Relaxed structures: ZrP2S6

In ZrP2S6, a fraction x of the P atoms was replaced by As. Every composition used one cell of 18 atoms with 4 of these sites, and the atoms and the lattice relaxed.

ZrP2S6 (P42/m), relaxed in PBE:
{"group": "P4_2/m", "cell": {"a": 6.912, "c": 9.527}, "sites": [["P", "4j", 0.0548, 0.3428, 0.5], ["S", "4j", 0.1574, 0.1771, 0], ["S", "8k", 0.203, 0.3049, 0.3185], ["Zr", "2e", 0, 0, 0.25]]}

Zr2AsP3S12 (Pm), relaxed in r2SCAN:
{"group": "Pm", "cell": {"a": 6.795, "b": 9.584, "c": 7.0, "beta": 92.09}, "sites": [["As", "1a", 0.0576, 0, 0.3527], ["P", "1a", 0.9404, 0, 0.6725], ["P", "1b", 0.3407, 0.5, 0.9425], ["P", "1b", 0.658, 0.5, 0.0513], ["S", "1a", 0.18, 0, 0.8538], ["S", "1a", 0.814, 0, 0.1439], ["S", "1b", 0.1661, 0.5, 0.1728], ["S", "1b", 0.8339, 0.5, 0.8227], ["S", "2c", 0.2157, 0.1899, 0.303], ["S", "2c", 0.2985, 0.3213, 0.7963], ["S", "2c", 0.6986, 0.3213, 0.1984], ["S", "2c", 0.7909, 0.1791, 0.694], ["Zr", "2c", 0.0009, 0.2508, 0.0024]]}

ZrAsPS6 (Pm), relaxed in r2SCAN:
{"group": "Pm", "cell": {"a": 6.995, "b": 9.622, "c": 6.999, "beta": 90.07}, "sites": [["As", "1a", 0.9466, 0, 0.3518], ["As", "1b", 0.6496, 0.5, 0.9399], ["P", "1a", 0.0613, 0, 0.6753], ["P", "1b", 0.3262, 0.5, 0.0545], ["S", "1a", 0.1822, 0, 0.1513], ["S", "1a", 0.8282, 0, 0.8477], ["S", "1b", 0.152, 0.5, 0.8233], ["S", "1b", 0.8492, 0.5, 0.1775], ["S", "2c", 0.2054, 0.1786, 0.7025], ["S", "2c", 0.3011, 0.3212, 0.1991], ["S", "2c", 0.705, 0.3103, 0.7883], ["S", "2c", 0.7942, 0.1899, 0.2978], ["Zr", "2c", 0.9967, 0.25, 0.0016]]}

ZrAs2S6 (P42/m), relaxed in r2SCAN:
{"group": "P4_2/m", "cell": {"a": 7.188, "c": 9.694}, "sites": [["As", "4j", 0.0587, 0.3343, 0.5], ["S", "4j", 0.1442, 0.1744, 0], ["S", "8k", 0.2038, 0.2898, 0.3102], ["Zr", "2e", 0, 0, 0.25]]}
